Relaxed structures: CdZn3SSe3

A uniaxial stress strained CdZn3SSe3 along [1-100]. Positive strain is tensile. Indices refer to the conventional cell of the ordered crystal (R3m). On the cubic axes of the simpler crystal in which S and Se aren't told apart, [1-100] is of the type <211>. The atoms and the rest of the lattice relaxed, so that the only stress is the imposed one.

CdZn3SSe3 (R3m), -2% uniaxial strain along [1-100], relaxed in r2SCAN (VASP):
{"group": "Cm", "cell": {"a": 8.111, "b": 8.139, "c": 5.613, "beta": 91.3}, "sites": [["Cd", "2a", 0.4913, 0.5, 0.0059], ["S", "2a", 0.238, 0.5, 0.2621], ["Se", "2a", 0.2626, 0, 0.2627], ["Se", "4b", 0.0029, 0.2615, 0.7382], ["Zn", "2a", 0.0028, 0.5, 0.0064], ["Zn", "4b", 0.2498, 0.2577, 0.4933]]}

CdZn3SSe3 (R3m), -2% uniaxial strain along [1-100], relaxed in LDA (VASP):
{"group": "Cm", "cell": {"a": 7.98, "b": 8.008, "c": 5.523, "beta": 91.3}, "sites": [["Cd", "2a", 0.4902, 0.5, 0.0061], ["S", "2a", 0.2384, 0.5, 0.2635], ["Se", "2a", 0.2626, 0, 0.2611], ["Se", "4b", 0.0027, 0.2614, 0.7385], ["Zn", "2a", 0.0046, 0.5, 0.0066], ["Zn", "4b", 0.2495, 0.2565, 0.4929]]}

CdZn3SSe3 (R3m), -1% uniaxial strain along [1-100], relaxed in r2SCAN (VASP):
{"group": "Cm", "cell": {"a": 8.101, "b": 8.104, "c": 5.664, "beta": 90.75}, "sites": [["Cd", "2a", 0.4929, 0.5, 0.0061], ["S", "2a", 0.2379, 0.5, 0.2616], ["Se", "2a", 0.2624, 0, 0.2625], ["Se", "4b", 0.0017, 0.2616, 0.738], ["Zn", "2a", 0.004, 0.5, 0.0069], ["Zn", "4b", 0.2497, 0.2577, 0.4935]]}

CdZn3SSe3 (R3m), -1% uniaxial strain along [1-100], relaxed in LDA (VASP):
{"group": "Cm", "cell": {"a": 7.971, "b": 7.973, "c": 5.573, "beta": 90.76}, "sites": [["Cd", "2a", 0.4919, 0.5, 0.0064], ["S", "2a", 0.2382, 0.5, 0.2627], ["Se", "2a", 0.2624, 0, 0.2612], ["Se", "4b", 0.0015, 0.2615, 0.7381], ["Zn", "2a", 0.0055, 0.5, 0.007], ["Zn", "4b", 0.2494, 0.2567, 0.4932]]}

CdZn3SSe3 (R3m), +1% uniaxial strain along [1-100], relaxed in r2SCAN (VASP):
{"group": "Cm", "cell": {"a": 8.082, "b": 8.039, "c": 5.764, "beta": 90.34}, "sites": [["Cd", "2a", 0.004, 0, 0.0058], ["S", "2a", 0.262, 0, 0.2611], ["Se", "2a", 0.238, 0.5, 0.2618], ["Se", "4b", 0.0007, 0.262, 0.7376], ["Zn", "2a", 0.4929, 0, 0.0084], ["Zn", "4b", 0.2508, 0.2426, 0.4938]]}

CdZn3SSe3 (R3m), +1% uniaxial strain along [1-100], relaxed in LDA (VASP):
{"group": "Cm", "cell": {"a": 7.954, "b": 7.907, "c": 5.672, "beta": 90.33}, "sites": [["Cd", "2a", 0.0049, 0, 0.0067], ["S", "2a", 0.2622, 0, 0.2613], ["Se", "2a", 0.2382, 0.5, 0.2613], ["Se", "4b", 0.0006, 0.2617, 0.7377], ["Zn", "2a", 0.4928, 0, 0.0076], ["Zn", "4b", 0.2503, 0.2428, 0.4939]]}

CdZn3SSe3 (R3m), +2% uniaxial strain along [1-100], relaxed in r2SCAN (VASP):
{"group": "Cm", "cell": {"a": 8.076, "b": 8.007, "c": 5.814, "beta": 90.87}, "sites": [["Cd", "2a", 0.0029, 0, 0.0063], ["S", "2a", 0.2624, 0, 0.2607], ["Se", "2a", 0.2384, 0.5, 0.2616], ["Se", "4b", 0.0015, 0.2619, 0.7374], ["Zn", "2a", 0.4924, 0, 0.0082], ["Zn", "4b", 0.2505, 0.2425, 0.4942]]}

CdZn3SSe3 (R3m), +2% uniaxial strain along [1-100], relaxed in LDA (VASP):
{"group": "Cm", "cell": {"a": 7.947, "b": 7.877, "c": 5.72, "beta": 90.89}, "sites": [["Cd", "2a", 0.0034, 0, 0.0069], ["S", "2a", 0.2625, 0, 0.2606], ["Se", "2a", 0.2386, 0.5, 0.2613], ["Se", "4b", 0.0016, 0.2618, 0.7375], ["Zn", "2a", 0.4921, 0, 0.0079], ["Zn", "4b", 0.2502, 0.2426, 0.4941]]}

CdZn3SSe3 (R3m), +2% uniaxial strain along [1-100], other dimensions held, relaxed in r2SCAN (VASP):
{"group": "Cm", "cell": {"a": 8.145, "b": 8.071, "c": 5.79, "beta": 90.86}, "sites": [["Cd", "2a", 0.0019, 0, 0.0064], ["S", "2a", 0.2621, 0, 0.2599], ["Se", "2a", 0.238, 0.5, 0.2623], ["Se", "4b", 0.0017, 0.2618, 0.7374], ["Zn", "2a", 0.4923, 0, 0.0083], ["Zn", "4b", 0.2511, 0.2418, 0.4941]]}

CdZn3SSe3 (R3m), +2% uniaxial strain along [1-100], other dimensions held, relaxed in LDA (VASP):
{"group": "Cm", "cell": {"a": 8.013, "b": 7.941, "c": 5.697, "beta": 90.88}, "sites": [["Cd", "2a", 0.0033, 0, 0.0068], ["S", "2a", 0.2623, 0, 0.2605], ["Se", "2a", 0.2386, 0.5, 0.2613], ["Se", "4b", 0.0015, 0.2617, 0.7376], ["Zn", "2a", 0.4922, 0, 0.008], ["Zn", "4b", 0.2503, 0.2426, 0.4941]]}
